Relaxed structures: Sb2S3

In Sb2S3, one Sb atom in 16 (5-fold site) was replaced by Ta or W. All runs used one cell of 40 atoms, in which the atoms and the lattice relaxed.

Ta substituting for Sb (5-fold site) in Sb2S3 (Pnma), 1 in 16, spin-polarized, relaxed in r2SCAN+rVV10:
40
Lattice="0 -7.7742 0 11.4653 0 0.0123 0.012 3.8871 11.1568" pbc="T T T"
Sb 7.469 -4.939 0.494
Sb 7.469 -0.891 0.494
S 1.427 -4.861 0.668
S 1.427 -0.97 0.668
S 5.066 -4.65 1.157
S 5.066 -1.181 1.157
Sb 0.315 -6.802 1.865
Sb 0.317 -2.915 1.858
S 7.901 -6.802 2.198
S 8.045 -2.915 2.23
S 2.308 -2.915 3.444
S 2.304 0.972 3.438
Sb 5.985 -2.915 3.64
Sb 5.79 0.972 3.953
S 10.845 -4.863 4.218
S 10.845 -0.967 4.218
S 7.022 -4.871 4.939
S 7.022 -0.959 4.939
Sb 1.639 -4.853 5.162
Sb 1.639 -0.978 5.162
Sb 9.772 -2.915 5.985
Sb 9.778 0.972 5.999
S 4.187 -2.915 6.338
S 4.304 0.972 6.279
S 0.567 -2.915 6.924
S 0.566 0.972 6.967
Sb 5.421 -4.796 7.423
Sb 5.421 -1.035 7.423
S 9.142 -4.846 7.728
S 9.142 -0.984 7.728
S 3.556 -0.787 9.211
S 3.556 2.73 9.211
Sb 11.16 -0.973 9.268
Sb 11.16 2.917 9.268
S 6.646 0.972 9.532
S 6.388 -2.915 9.881
S 10.042 -2.915 10.507
Ta 4.667 0.972 10.539
S 10.101 0.972 10.498
Sb 4.067 -2.915 10.768

Ta substituting for Sb (5-fold site) in Sb2S3 (Pnma), 1 in 16, spin-polarized, relaxed in rVV10:
40
Lattice="0 -7.9402 0 11.5144 0 -0.0002 -0.0001 3.9701 11.2368" pbc="T T T"
Sb 7.553 -5.046 0.483
Sb 7.553 -0.909 0.483
S 1.44 -4.982 0.659
S 1.44 -0.973 0.659
S 5.08 -4.733 1.16
S 5.08 -1.222 1.16
Sb 0.277 -6.948 1.875
Sb 0.317 -2.978 1.871
S 7.986 -6.948 2.199
S 8.127 -2.978 2.229
S 2.384 -2.978 3.464
S 2.356 0.993 3.454
Sb 6.008 -2.978 3.678
Sb 5.782 0.993 3.986
S 10.883 -4.961 4.193
S 10.883 -0.994 4.193
S 7.056 -4.978 4.982
S 7.056 -0.977 4.982
Sb 1.667 -4.959 5.181
Sb 1.667 -0.996 5.181
Sb 9.786 -2.978 6.017
Sb 9.785 0.993 6.03
S 4.288 0.993 6.308
S 4.193 -2.978 6.394
S 0.569 -2.978 7.018
S 0.564 0.993 7.055
Sb 5.438 -4.898 7.504
Sb 5.438 -1.057 7.504
S 9.118 -4.953 7.762
S 9.118 -1.003 7.762
Sb 11.212 -0.989 9.305
S 3.504 -0.763 9.306
S 3.504 2.748 9.306
Sb 11.212 2.974 9.305
S 6.66 0.993 9.567
S 6.388 -2.978 9.879
S 10.064 -2.978 10.578
Ta 4.669 0.993 10.613
S 10.125 0.993 10.577
Sb 4.052 -2.978 10.87

W substituting for Sb (5-fold site) in Sb2S3 (Pnma), 1 in 16, spin-polarized, relaxed in r2SCAN+rVV10:
40
Lattice="0 -7.6352 0 11.4436 0 -0.0455 -0.045 3.8176 11.2011" pbc="T T T"
Sb 7.446 -4.77 0.309
Sb 7.446 -0.956 0.309
S 1.459 -4.741 0.679
S 1.459 -0.986 0.679
S 5.077 -4.597 1.152
S 5.077 -1.13 1.152
Sb 0.352 -6.681 1.935
Sb 0.315 -2.863 1.933
S 7.912 -6.681 2.087
S 8.054 -2.863 2.108
S 2.324 -2.863 3.478
S 2.346 0.954 3.464
Sb 6.007 -2.863 3.55
Sb 5.95 0.954 3.716
S 10.85 -4.784 4.173
S 10.85 -0.942 4.173
S 7.067 -4.777 4.881
S 7.067 -0.95 4.881
Sb 1.664 -4.77 5.216
Sb 1.664 -0.956 5.216
Sb 9.726 0.954 5.936
Sb 9.713 -2.863 5.965
S 4.268 0.954 6.267
S 4.188 -2.863 6.377
S 0.538 -2.863 6.967
S 0.533 0.954 6.989
Sb 5.341 -4.771 7.567
Sb 5.341 -0.955 7.567
S 9.073 -4.765 7.704
S 9.073 -0.962 7.704
Sb 11.105 -0.954 9.22
S 3.411 -0.792 9.21
S 3.411 2.701 9.21
Sb 11.105 2.862 9.22
S 6.243 -2.863 9.815
S 6.33 0.954 9.774
S 9.995 -2.863 10.487
S 10.002 0.954 10.481
Sb 3.958 -2.863 10.791
W 4.233 0.954 10.77

W substituting for Sb (5-fold site) in Sb2S3 (Pnma), 1 in 16, spin-polarized, relaxed in rVV10:
40
Lattice="0 -7.8109 0 11.4867 0 -0.0575 -0.0567 3.9055 11.2657" pbc="T T T"
Sb 7.531 -4.89 0.331
Sb 7.531 -0.968 0.331
S 1.461 -4.864 0.664
S 1.461 -0.995 0.664
S 5.07 -4.679 1.149
S 5.07 -1.179 1.149
Sb 0.3 -6.835 1.933
Sb 0.297 -2.929 1.926
S 7.975 -6.835 2.108
S 8.122 -2.929 2.139
S 2.381 -2.929 3.483
S 2.382 0.976 3.466
Sb 5.993 -2.929 3.582
Sb 5.911 0.976 3.762
S 10.869 -4.89 4.148
S 10.869 -0.969 4.148
S 7.079 -4.895 4.915
S 7.079 -0.963 4.915
Sb 1.685 -4.881 5.224
Sb 1.685 -0.977 5.224
Sb 9.72 -2.929 6.001
Sb 9.73 0.976 5.975
S 4.273 0.976 6.275
S 4.204 -2.929 6.391
S 0.543 -2.929 7.044
S 0.539 0.976 7.064
Sb 5.384 -4.876 7.595
Sb 5.384 -0.983 7.595
S 9.052 -4.876 7.744
S 9.052 -0.982 7.744
Sb 11.166 -0.973 9.268
S 3.39 -0.781 9.271
S 3.39 2.733 9.271
Sb 11.166 2.926 9.268
S 6.279 -2.929 9.836
S 6.343 0.976 9.801
S 10.01 -2.929 10.55
S 10.025 0.976 10.548
Sb 3.953 -2.929 10.847
W 4.245 0.976 10.818
